Hexagonal GdRh3Hg3Ge4 from first principles

The starting structure is that of HoRh6Ge4 (P-6m2), with Ho replaced by Gd, and the Rh on one of its sites replaced by Hg.

VASP relaxed the atoms and the lattice in PBE+U, with PBE PAW potentials (Ge_d, Rh_pv, Gd, Hg), a 520 eV cutoff, Gaussian smearing of 0.1 eV, U = 6 eV on Gd f and 4×4×7 k-points along the computed cell's own vectors. The spins are collinear and spin–orbit coupling is left out, so no moment has an orbital part. An atom's moment is the part within a sphere round it, so the atoms' moments needn't add up to the cell's. In a test, a search of spin orders like the one below ended with antiparallel spins for three in four known antiferromagnets, and with parallel ones for seven in eight ferromagnets.

Computing times, on virtual CPUs of a shared server
Method | k-points | Work | Runs | Total CPU time
PBE+U (VASP) | 4×4×7 | 1 cell of 11 atoms, relaxed | 6 | 27 h
A total includes any relaxation, mostly from another method's geometry, and further runs for band edges, spin states, other properties or references, whose cells and meshes can differ.

A machine-learned potential finds that the relaxed structure, once disturbed, distorts and gains about 89 meV per atom or more. The PBE+U formation energy is against the pure elements, each relaxed by the same method, and has no fitted corrections. In a test on known compounds, such values lay typically 0.05 eV per atom from measured enthalpies, and over 0.18 in one case of ten. It doesn't show whether the crystal is stable against other compounds.

The crystal is hexagonal (P-6m2). Its 11-atom cell in JSON:
{"lattice_angstrom": [[7.8544, 0.0, 0.0], [-3.9272, 6.8021, 0.0], [0.0, 0.0, 3.8882]], "species": ["Ge", "Ge", "Ge", "Ge", "Rh", "Rh", "Rh", "Gd", "Hg", "Hg", "Hg"], "fractional": [[0.7886, 0.2114, 0.5], [0.7886, 0.5773, 0.5], [0.4227, 0.2114, 0.5], [0.3333, 0.6667, 0.0], [0.5388, 0.4612, 0.0], [0.5388, 0.0777, 0.0], [0.9223, 0.4612, 0.0], [0.0, 0.0, 0.0], [0.1829, 0.8171, 0.5], [0.1829, 0.3658, 0.5], [0.6342, 0.8171, 0.5]]}

Spin moments in μB, in the same order of atoms:
PBE+U: −0.01 −0.01 −0.01 0.00 −0.01 −0.01 −0.01 6.93 −0.01 −0.01 −0.01

Property | Method and value
Net spin moment of the 11-atom cell | PBE+U gives 7.17 μB
Formation energy | PBE+U gives −0.138 eV/atom
Volume | PBE+U gives 18.88 Å³ per atom

In PBE+U the state given has parallel spins, and no gap or one of under 0.1 eV. Its spins started with sizes of 7 μB on Gd. The crystal was first relaxed from a start with parallel spins, and two other patterns of signs were then tried at that geometry. The first state is the one given. The nearest other had antiparallel spins that cancel, and lay within 1 meV per atom of Gd of it, above or below. So small a difference leaves the true order open. The relaxation kept the symmetry of the atoms and their starting spins. Any distortions of under 0.02 Å were then averaged out.